Relaxed structures: NaLaTe2

Films of NaLaTe2 with (10-10) faces were cut to different thicknesses. Each has the bulk's composition, and bare surfaces. The in-plane lattice was held at the bulk's, and all atoms relaxed.

The (10-10) surface of NaLaTe2 (R-3m), 4.0 Å film, relaxed in r2SCAN (VASP):
12
Lattice="22.4067 0 0 0 4.6386 0 0 0 15.6472" pbc="T T F"
Te 3.157 2.319 5.858
Te 7.943 0 6.723
Na 10.09 2.319 6.749
Te 12.969 2.319 7.124
La 5.993 2.319 7.162
Na 3.734 0 7.824
La 14.938 0 7.824
La 1.476 2.319 8.485
Te 16.907 2.319 8.523
Te 21.933 0 8.924
Na 19.785 2.319 8.898
Te 4.311 2.319 9.789

The (10-10) surface of NaLaTe2 (R-3m), 4.0 Å film, relaxed in PBEsol (Quantum ESPRESSO):
12
Lattice="22.0963 0 0 0 4.5846 0 0 0 15.6472" pbc="T T F"
Te 3.02 2.292 5.895
Te 7.801 0 6.547
Na 9.954 2.292 6.622
Te 12.828 2.292 7.003
La 5.883 2.292 7.07
Na 3.683 0 7.824
La 14.731 0 7.824
La 1.482 2.292 8.577
Te 16.633 2.292 8.644
Na 19.508 2.292 9.026
Te 21.661 0 9.1
Te 4.345 2.292 9.752

The (10-10) surface of NaLaTe2 (R-3m), 5.3 Å film, relaxed in r2SCAN (VASP):
16
Lattice="22.4067 0 0 0 4.6386 0 0 0 16.9708" pbc="T T F"
Te 15.541 2.319 5.764
Na 12.605 2.319 6.16
Te 7.205 0 6.607
Na 18.53 2.319 6.667
Te 20.455 0 7.305
La 15.464 0 7.951
La 5.646 2.319 7.991
Te 12.164 0 8.122
Te 2.773 2.319 8.849
La 9.292 0 8.979
La 21.88 2.319 9.02
Te 16.89 2.319 9.666
Na 18.814 0 10.304
Te 7.733 2.319 10.364
Na 2.333 0 10.811
Te 21.803 0 11.207

The (10-10) surface of NaLaTe2 (R-3m), 5.3 Å film, relaxed in PBEsol (Quantum ESPRESSO):
16
Lattice="22.0963 0 0 0 4.5846 0 0 0 16.9708" pbc="T T F"
Te 15.143 2.292 5.944
Na 12.239 2.292 6.495
Te 7.365 0 6.605
Na 18.16 2.292 6.715
Te 20.13 0 7.247
La 5.647 2.292 7.775
La 15.196 0 8.111
Te 11.975 0 8.516
Te 2.756 2.292 8.455
La 21.631 2.292 8.86
La 9.084 0 9.196
Te 16.697 2.292 9.724
Na 18.667 0 10.255
Te 7.366 2.292 10.366
Na 2.491 0 10.476
Te 21.685 0 11.027

The (10-10) surface of NaLaTe2 (R-3m), 6.6 Å film, relaxed in r2SCAN (VASP):
20
Lattice="22.4067 0 0 0 4.6386 0 0 0 18.2944" pbc="T T F"
Na 19.88 2.319 5.997
Te 12.446 2.319 6.373
La 14.399 0 6.913
Te 21.544 0 7.03
Te 16.82 2.319 7.018
Te 3.037 2.319 7.738
Te 8.092 0 8.179
La 6.004 2.319 8.155
Na 18.949 0 8.549
La 0 2.319 9.147
Na 11.203 2.319 9.147
Na 3.458 0 9.746
Te 14.315 0 10.116
La 16.403 2.319 10.14
Te 19.369 2.319 10.557
Te 0.863 0 11.265
Te 5.587 2.319 11.276
La 8.007 0 11.381
Te 9.96 2.319 11.922
Na 2.526 2.319 12.298

The (10-10) surface of NaLaTe2 (R-3m), 6.6 Å film, relaxed in PBEsol (Quantum ESPRESSO):
20
Lattice="22.0963 0 0 0 4.5846 0 0 0 18.2944" pbc="T T F"
Na 19.651 2.292 6.003
Te 12.271 2.292 6.382
La 14.211 0 6.934
Te 21.329 0 7.028
Te 16.594 2.292 7.035
Te 2.969 2.292 7.746
Te 7.995 0 8.205
La 5.918 2.292 8.179
Na 18.721 0 8.537
La 0 2.292 9.147
Na 11.048 2.292 9.147
Na 3.376 0 9.758
Te 14.101 0 10.089
La 16.178 2.292 10.115
Te 19.128 2.292 10.548
Te 0.768 0 11.266
Te 5.503 2.292 11.259
La 7.885 0 11.361
Te 9.826 2.292 11.912
Na 2.445 2.292 12.291

The (10-10) surface of NaLaTe2 (R-3m), 7.9 Å film, relaxed in r2SCAN (VASP):
24
Lattice="22.4067 0 0 0 4.6386 0 0 0 19.618" pbc="T T F"
Te 3.922 2.319 6.275
Te 13.741 2.319 6.273
Te 21.375 0 6.415
La 6.966 2.319 7.042
Te 8.954 0 7.174
Na 19.412 2.319 7.201
La 0.941 2.319 7.34
La 14.887 0 7.919
Na 11.297 2.319 8.152
Na 4.24 0 8.406
Te 17.001 2.319 9.226
Te 1.474 0 9.609
Te 5.995 2.319 10.009
Te 12.874 0 10.392
Na 3.229 2.319 11.212
Na 18.578 0 11.466
La 14.988 2.319 11.699
La 6.528 0 12.278
Na 10.464 0 12.417
Te 20.921 2.319 12.444
La 0.503 0 12.576
Te 8.5 2.319 13.203
Te 3.547 0 13.343
Te 16.135 0 13.345

The (10-10) surface of NaLaTe2 (R-3m), 7.9 Å film, relaxed in PBEsol (Quantum ESPRESSO):
24
Lattice="22.0963 0 0 0 4.5846 0 0 0 19.618" pbc="T T F"
Te 3.864 2.292 6.304
Te 13.599 2.292 6.286
Te 21.1 0 6.409
La 6.875 2.292 7.055
Te 8.85 0 7.228
Na 19.153 2.292 7.243
La 0.927 2.292 7.375
La 14.704 0 7.949
Na 11.169 2.292 8.175
Na 4.189 0 8.439
Te 16.767 2.292 9.252
Te 1.404 0 9.614
Te 5.961 2.292 10.004
Te 12.695 0 10.366
Na 3.176 2.292 11.179
Na 18.292 0 11.443
La 14.758 2.292 11.669
La 6.438 0 12.243
Na 10.309 0 12.375
Te 20.611 2.292 12.39
La 0.49 0 12.562
Te 8.362 2.292 13.209
Te 3.502 0 13.314
Te 15.863 0 13.332
